Relaxed structures: NiTiO3

In NiTiO3, one Ni atom in 8 was replaced by V or Ir. All runs used one cell of 40 atoms, in which the atoms and the lattice relaxed.

V substituting for Ni in NiTiO3 (R-3), 1 in 8, spin-polarized, relaxed in r2SCAN (VASP):
{"group": "R3", "cell": {"a": 10.077, "c": 13.749}, "sites": [["Ni", "3a", 0, 0, 0.8497], ["Ni", "9b", 0.1667, 0.8329, 0.4837], ["Ni", "9b", 0.1676, 0.3354, 0.1828], ["O", "9b", 0.0063, 0.3497, 0.7472], ["O", "9b", 0.0068, 0.85, 0.7472], ["O", "9b", 0.0098, 0.8258, 0.0802], ["O", "9b", 0.016, 0.6763, 0.5857], ["O", "9b", 0.0169, 0.1763, 0.5861], ["O", "9b", 0.158, 0.0068, 0.2525], ["O", "9b", 0.1602, 0.4836, 0.5864], ["O", "9b", 0.1732, 0.6829, 0.0809], ["Ti", "3a", 0, 0, 0.3562], ["Ti", "3a", 0, 0, 0.6445], ["Ti", "9b", 0.0003, 0.5012, 0.6442], ["Ti", "9b", 0.0009, 0.4993, 0.3555], ["V", "3a", 0, 0, 0.1524]]}

V substituting for Ni in NiTiO3 (R-3), 1 in 8, spin-polarized, relaxed in PBEsol (Quantum ESPRESSO):
{"group": "R3", "cell": {"a": 10.006, "c": 13.617}, "sites": [["Ni", "3a", 0, 0, 0.8484], ["Ni", "9b", 0.0013, 0.5004, 0.8488], ["Ni", "9b", 0.1669, 0.3341, 0.4851], ["O", "9b", 0.0043, 0.349, 0.7473], ["O", "9b", 0.0063, 0.8482, 0.748], ["O", "9b", 0.0075, 0.8338, 0.0803], ["O", "9b", 0.0136, 0.176, 0.5864], ["O", "9b", 0.0147, 0.676, 0.5863], ["O", "9b", 0.1534, 0.0077, 0.2504], ["O", "9b", 0.1597, 0.4849, 0.5847], ["O", "9b", 0.1705, 0.6818, 0.082], ["Ti", "3a", 0, 0, 0.3612], ["Ti", "3a", 0, 0, 0.6468], ["Ti", "9b", 0.001, 0.5012, 0.6451], ["Ti", "9b", 0.004, 0.4989, 0.3529], ["V", "3a", 0, 0, 0.1517]]}

Ir substituting for Ni in NiTiO3 (R-3), 1 in 8, spin-polarized, relaxed in r2SCAN (VASP):
{"group": "R3", "cell": {"a": 10.096, "c": 13.764}, "sites": [["Ir", "3a", 0, 0, 0.1568], ["Ni", "3a", 0, 0, 0.8497], ["Ni", "9b", 0.167, 0.8327, 0.4831], ["Ni", "9b", 0.1697, 0.8301, 0.1835], ["O", "9b", 0.0052, 0.3488, 0.7458], ["O", "9b", 0.0072, 0.8501, 0.7473], ["O", "9b", 0.0095, 0.8282, 0.0803], ["O", "9b", 0.0157, 0.6759, 0.5864], ["O", "9b", 0.0182, 0.1763, 0.5862], ["O", "9b", 0.159, 0.0043, 0.2516], ["O", "9b", 0.1606, 0.484, 0.5861], ["O", "9b", 0.1733, 0.6825, 0.0804], ["Ti", "3a", 0, 0, 0.3577], ["Ti", "3a", 0, 0, 0.6456], ["Ti", "9b", 0.0026, 0.4994, 0.3544], ["Ti", "9b", 0.0038, 0.5032, 0.645]]}

Ir substituting for Ni in NiTiO3 (R-3), 1 in 8, spin-polarized, relaxed in PBEsol (Quantum ESPRESSO):
{"group": "R3", "cell": {"a": 10.051, "c": 13.578}, "sites": [["Ir", "3a", 0, 0, 0.1571], ["Ni", "3a", 0, 0, 0.849], ["Ni", "9b", 0.1665, 0.8322, 0.4848], ["Ni", "9b", 0.1702, 0.8289, 0.182], ["O", "9b", 0.003, 0.3476, 0.7466], ["O", "9b", 0.0065, 0.8487, 0.7482], ["O", "9b", 0.0092, 0.8293, 0.0814], ["O", "9b", 0.0147, 0.6755, 0.5862], ["O", "9b", 0.0168, 0.1763, 0.5861], ["O", "9b", 0.1598, 0.0035, 0.2492], ["O", "9b", 0.1616, 0.4855, 0.5861], ["O", "9b", 0.1719, 0.6806, 0.0804], ["Ti", "3a", 0, 0, 0.3565], ["Ti", "3a", 0, 0, 0.6473], ["Ti", "9b", 0.0031, 0.5031, 0.645], ["Ti", "9b", 0.0034, 0.4978, 0.3542]]}
